Relaxed structures: YCu

In YCu, every Y atom was replaced by Sc or Zn. Each began in the structure of YCu, and the atoms and the lattice relaxed within its symmetry.

ScCu (Pm-3m), held on the lattice of YCu, relaxed in PBEsol (VASP):
{"group": "Pm-3m", "cell": {"a": 3.424}, "sites": [["Cu", "1b", 0.5, 0.5, 0.5], ["Sc", "1a", 0, 0, 0]]}

ScCu (Pm-3m), held on the lattice of YCu, relaxed in LDA (ABINIT):
{"group": "Pm-3m", "cell": {"a": 3.38}, "sites": [["Cu", "1b", 0.5, 0.5, 0.5], ["Sc", "1a", 0, 0, 0]]}
